Relaxed structures: Sr4ZnAu

In Sr4ZnAu, a fraction x of the Sr atoms was replaced by Ba. Every composition used one cell of 6 atoms with 4 of these sites, and the atoms and the lattice relaxed.

Sr4ZnAu (P4/mmm), relaxed in vdW-DF3-opt1 (Quantum ESPRESSO):
{"group": "P4/mmm", "cell": {"a": 5.364, "c": 7.561}, "sites": [["Au", "1d", 0.5, 0.5, 0.5], ["Sr", "4i", 0, 0.5, 0.2515], ["Zn", "1a", 0, 0, 0]]}

Sr4ZnAu (P4/mmm), relaxed in HISS (our DFT code):
{"group": "P4/mmm", "cell": {"a": 5.587, "c": 7.846}, "sites": [["Au", "1d", 0.5, 0.5, 0.5], ["Sr", "4i", 0, 0.5, 0.2538], ["Zn", "1a", 0, 0, 0]]}

Sr4ZnAu (P4/mmm), relaxed in WC (SIESTA):
{"group": "P4/mmm", "cell": {"a": 5.253, "c": 7.406}, "sites": [["Au", "1d", 0.5, 0.5, 0.5], ["Sr", "4i", 0, 0.5, 0.2514], ["Zn", "1a", 0, 0, 0]]}

BaSr3ZnAu (Pmm2), unstable to distortion according to a learned potential, relaxed in PBEsol (our DFT code):
{"group": "Pmm2", "cell": {"a": 5.402, "b": 5.472, "c": 7.65}, "sites": [["Au", "1d", 0.5, 0.5, 0.5056], ["Ba", "1b", 0, 0.5, 0.2469], ["Sr", "1b", 0, 0.5, 0.7423], ["Sr", "1c", 0.5, 0, 0.2581], ["Sr", "1c", 0.5, 0, 0.7513], ["Zn", "1a", 0, 0, 0.9959]]}

BaSr3ZnAu (Pmm2), unstable to distortion according to a learned potential, relaxed in HSE06 (our DFT code) (doubtful: it relaxed to a cell whose proportions differ from the given one's by over 8%):
{"group": "Pmm2", "cell": {"a": 5.243, "b": 5.971, "c": 7.952}, "sites": [["Au", "1d", 0.5, 0.5, 0.5069], ["Ba", "1b", 0, 0.5, 0.2475], ["Sr", "1b", 0, 0.5, 0.75], ["Sr", "1c", 0.5, 0, 0.2592], ["Sr", "1c", 0.5, 0, 0.7408], ["Zn", "1a", 0, 0, 0.9955]]}

Ba2Sr2ZnAu (P-4m2), relaxed in PBEsol (our DFT code):
{"group": "P-4m2", "cell": {"a": 5.484, "c": 7.769}, "sites": [["Au", "1c", 0.5, 0.5, 0.5], ["Ba", "2g", 0, 0.5, 0.241], ["Sr", "2g", 0, 0.5, 0.733], ["Zn", "1a", 0, 0, 0]]}

Ba2Sr2ZnAu (P-4m2), relaxed in vdW-DF3-opt1 (Quantum ESPRESSO):
{"group": "P-4m2", "cell": {"a": 5.479, "c": 7.753}, "sites": [["Au", "1c", 0.5, 0.5, 0.5], ["Ba", "2g", 0, 0.5, 0.2401], ["Sr", "2g", 0, 0.5, 0.734], ["Zn", "1a", 0, 0, 0]]}

Ba2Sr2ZnAu (P-4m2), relaxed in r2SCAN+D4+SOC (our DFT code):
{"group": "P-4m2", "cell": {"a": 5.544, "c": 7.861}, "sites": [["Au", "1c", 0.5, 0.5, 0.5], ["Ba", "2g", 0, 0.5, 0.2404], ["Sr", "2g", 0, 0.5, 0.7294], ["Zn", "1a", 0, 0, 0]]}

Ba2Sr2ZnAu (P-4m2), relaxed in HISS (our DFT code):
{"group": "P-4m2", "cell": {"a": 5.679, "c": 8.051}, "sites": [["Au", "1c", 0.5, 0.5, 0.5], ["Ba", "2g", 0, 0.5, 0.236], ["Sr", "2g", 0, 0.5, 0.7276], ["Zn", "1a", 0, 0, 0]]}

Ba2Sr2ZnAu (P-4m2), relaxed in HSE06 (our DFT code):
{"group": "P-4m2", "cell": {"a": 5.663, "c": 8.02}, "sites": [["Au", "1c", 0.5, 0.5, 0.5], ["Ba", "2g", 0, 0.5, 0.238], ["Sr", "2g", 0, 0.5, 0.7298], ["Zn", "1a", 0, 0, 0]]}

Ba2Sr2ZnAu (P-4m2), relaxed in WC (SIESTA):
{"group": "P-4m2", "cell": {"a": 5.338, "c": 7.737}, "sites": [["Au", "1c", 0.5, 0.5, 0.5], ["Ba", "2g", 0, 0.5, 0.2058], ["Sr", "2g", 0, 0.5, 0.696], ["Zn", "1a", 0, 0, 0]]}

Ba3SrZnAu (Pmm2), unstable to distortion according to a learned potential, relaxed in PBEsol (our DFT code):
{"group": "Pmm2", "cell": {"a": 5.478, "b": 5.573, "c": 7.791}, "sites": [["Au", "1d", 0.5, 0.5, 0.4956], ["Ba", "1b", 0, 0.5, 0.2434], ["Ba", "1b", 0, 0.5, 0.7379], ["Ba", "1c", 0.5, 0, 0.7572], ["Sr", "1c", 0.5, 0, 0.2632], ["Zn", "1a", 0, 0, 0.0026]]}

Ba3SrZnAu (Pmm2), unstable to distortion according to a learned potential, relaxed in r2SCAN+D4+SOC (our DFT code):
{"group": "Pmm2", "cell": {"a": 5.534, "b": 5.658, "c": 7.887}, "sites": [["Au", "1d", 0.5, 0.5, 0.4945], ["Ba", "1b", 0, 0.5, 0.2439], ["Ba", "1b", 0, 0.5, 0.7359], ["Ba", "1c", 0.5, 0, 0.7572], ["Sr", "1c", 0.5, 0, 0.2647], ["Zn", "1a", 0, 0, 0.0039]]}

Ba4ZnAu (P4/mmm), relaxed in PBEsol (our DFT code):
{"group": "P4/mmm", "cell": {"a": 5.566, "c": 7.872}, "sites": [["Au", "1d", 0.5, 0.5, 0.5], ["Ba", "4i", 0, 0.5, 0.252], ["Zn", "1a", 0, 0, 0]]}

Ba4ZnAu (P4/mmm), relaxed in vdW-DF3-opt1 (Quantum ESPRESSO):
{"group": "P4/mmm", "cell": {"a": 5.571, "c": 7.87}, "sites": [["Au", "1d", 0.5, 0.5, 0.5], ["Ba", "4i", 0, 0.5, 0.2506], ["Zn", "1a", 0, 0, 0]]}

Ba4ZnAu (P4/mmm), relaxed in r2SCAN+D4+SOC (our DFT code):
{"group": "P4/mmm", "cell": {"a": 5.645, "c": 7.977}, "sites": [["Au", "1d", 0.5, 0.5, 0.5], ["Ba", "4i", 0, 0.5, 0.2526], ["Zn", "1a", 0, 0, 0]]}

Ba4ZnAu (P4/mmm), relaxed in HISS (our DFT code):
{"group": "P4/mmm", "cell": {"a": 5.78, "c": 8.146}, "sites": [["Au", "1d", 0.5, 0.5, 0.5], ["Ba", "4i", 0, 0.5, 0.2494], ["Zn", "1a", 0, 0, 0]]}

Ba4ZnAu (P4/mmm), relaxed in HSE06 (our DFT code):
{"group": "P4/mmm", "cell": {"a": 5.767, "c": 8.131}, "sites": [["Au", "1d", 0.5, 0.5, 0.5], ["Ba", "4i", 0, 0.5, 0.2496], ["Zn", "1a", 0, 0, 0]]}

Ba4ZnAu (P4/mmm), relaxed in WC (SIESTA):
{"group": "P4/mmm", "cell": {"a": 5.388, "c": 7.591}, "sites": [["Au", "1d", 0.5, 0.5, 0.5], ["Ba", "4i", 0, 0.5, 0.2496], ["Zn", "1a", 0, 0, 0]]}
